Relaxed structures: Pb4SnZnTe6

One point defect at a time was put into Pb4SnZnTe6: Pb-on-Te antisite (next to 6 Pb); Pb vacancy (site 2 of 4); Pb vacancy (site 3 of 4). The perfect cell has 36 atoms. Its lattice was held, and the atoms relaxed.

Pb4SnZnTe6 (P1), relaxed in PBEsol:
36
Lattice="-2.1828 4.4789 8.8694 -7.4959 2.2394 -8.711 -9.6786 -6.7183 0.1584" pbc="T T T"
Te -10.634 -0.006 -7.228
Zn -8.208 -0.004 -5.965
Te -15.102 -2.235 -5.843
Pb -11.716 -2.242 -5.081
Te -8.639 2.235 -4.493
Pb -5.586 2.246 -3.563
Pb -15.265 0.007 -3.405
Te -12.149 -4.483 -2.906
Te -12.149 -0.004 -2.906
Pb -9.122 -4.477 -1.925
Pb -9.122 0.002 -1.925
Pb -9.122 4.481 -1.925
Te -6.008 0.004 -1.353
Te -15.687 -2.235 -1.194
Pb -2.939 -0.005 -0.702
Pb -12.618 -2.245 -0.544
Pb -12.618 2.234 -0.544
Te -9.529 -2.236 0.149
Te -9.529 2.243 0.149
Te -19.208 0.003 0.308
Sn -6.689 -2.234 0.9
Sn -6.689 2.245 0.9
Sn -16.367 0.005 1.058
Te -3.138 2.234 1.482
Te -12.817 -0.006 1.641
Zn -10.391 -4.483 2.905
Zn -10.391 -0.004 2.905
Te -7.606 0.005 2.868
Te -7.606 4.484 2.868
Pb -4.22 -0.003 3.63
Pb -13.899 -2.242 3.788
Te -10.822 -2.244 4.377
Te -10.822 2.235 4.377
Pb -7.769 2.246 5.306
Te -4.654 2.236 5.805
Te -8.191 0.004 7.517

A neutral Pb-on-Te antisite (next to 6 Pb) in Pb4SnZnTe6 (P1), 36-atom cell, relaxed in PBEsol:
36
Lattice="-2.1828 4.4789 8.8694 -7.4959 2.2394 -8.711 -9.6786 -6.7183 0.1584" pbc="T T T"
Te -10.697 0.014 -7.261
Zn -8.232 -0.028 -6.006
Te -15.136 -2.24 -5.837
Pb -11.662 -2.282 -5.124
Te -8.647 2.21 -4.499
Pb -5.583 2.237 -3.566
Pb -15.261 -0.005 -3.412
Pb -12.162 -4.482 -2.917
Te -12.152 -0.022 -2.898
Pb -9.168 -4.488 -1.857
Pb -9.125 0.006 -1.907
Pb -9.118 4.481 -1.921
Te -6.009 0.005 -1.332
Te -15.687 -2.238 -1.183
Pb -2.917 0.089 -0.735
Pb -12.601 -2.32 -0.564
Pb -12.627 2.258 -0.629
Te -9.525 -2.215 0.182
Te -9.552 2.259 0.169
Te -19.191 -0.039 0.356
Sn -6.669 -2.252 0.907
Sn -6.692 2.248 0.895
Sn -16.346 -0.004 1.082
Te -3.151 2.242 1.531
Te -12.764 -0.006 1.588
Zn -10.369 -0.011 2.902
Te -7.594 0.002 2.875
Te -7.608 4.47 2.879
Zn -10.386 -4.465 2.955
Pb -13.889 -2.177 3.718
Pb -4.224 -0.016 3.653
Te -10.836 -2.222 4.41
Te -10.814 2.234 4.378
Pb -7.755 2.244 5.306
Te -4.642 2.271 5.771
Te -8.227 -0.002 7.519

A neutral Pb vacancy (site 2 of 4) in Pb4SnZnTe6 (P1), 36-atom cell, relaxed in PBEsol:
35
Lattice="-2.1828 4.4789 8.8694 -7.4959 2.2394 -8.711 -9.6786 -6.7183 0.1584" pbc="T T T"
Te -10.683 -0.019 -7.211
Zn -8.205 0.038 -5.949
Te -15.055 -2.203 -5.83
Pb -11.761 -2.281 -5.048
Te -8.539 2.261 -4.48
Pb -15.253 -0.058 -3.459
Te -12.251 -4.481 -2.869
Te -12.138 0.004 -2.902
Pb -9.267 -4.483 -1.966
Pb -9.076 0.011 -1.974
Pb -9.111 4.478 -1.929
Te -6.023 -0.111 -1.239
Te -15.7 -2.197 -1.116
Pb -2.974 0.012 -0.7
Pb -12.65 -2.242 -0.583
Pb -12.65 2.233 -0.558
Te -9.531 -2.207 0.135
Te -9.513 2.217 0.119
Te -19.209 0.002 0.332
Sn -6.698 -2.263 0.872
Sn -16.323 -0.063 0.953
Sn -6.697 2.291 0.952
Te -3.114 2.263 1.497
Te -12.848 0.001 1.642
Te -7.569 4.48 2.841
Zn -10.353 -4.473 2.898
Zn -10.372 -0.029 2.858
Te -7.605 -0.032 2.853
Pb -4.059 0.019 3.627
Pb -13.955 -2.201 3.82
Te -10.799 2.223 4.32
Te -10.83 -2.227 4.367
Pb -7.772 2.291 5.352
Te -4.639 2.247 5.809
Te -8.21 0.018 7.544

A neutral Pb vacancy (site 3 of 4) in Pb4SnZnTe6 (P1), 36-atom cell, relaxed in PBEsol:
35
Lattice="-2.1828 4.4789 8.8694 -7.4959 2.2394 -8.711 -9.6786 -6.7183 0.1584" pbc="T T T"
Te -10.559 0.06 -7.185
Te -15.167 -2.281 -5.863
Zn -8.253 0.172 -5.754
Pb -11.68 -2.166 -5.042
Te -8.587 2.353 -4.279
Pb -5.581 2.254 -3.488
Pb -15.289 -0.046 -3.317
Te -12.116 -4.438 -2.892
Te -12.159 0.016 -2.841
Pb -9.097 -0.137 -1.863
Te -5.959 -0.017 -1.31
Te -15.788 -2.265 -1.136
Pb -2.764 0.04 -0.65
Pb -12.523 2.367 -0.578
Te -9.373 6.263 -0.564
Pb -12.754 -2.221 -0.55
Te -9.514 -2.406 0.123
Te -9.635 1.708 0.53
Sn -6.695 -2.251 0.912
Sn -16.591 -0.009 1.045
Sn -6.727 2.18 0.96
Te -13.316 0.084 1.524
Te -3.133 2.239 1.539
Zn -10.732 0.274 2.49
Te -7.649 4.506 2.864
Zn -10.446 -4.411 3.033
Te -7.221 -0.057 2.977
Pb -4.183 0.027 3.672
Pb -13.853 -2.176 3.804
Te -10.735 -1.9 4.045
Te -10.793 2.268 4.355
Pb -7.604 2.242 5.352
Te -4.534 2.306 5.844
Pb -11.241 -0.075 6.801
Te -8.154 -0.021 7.511
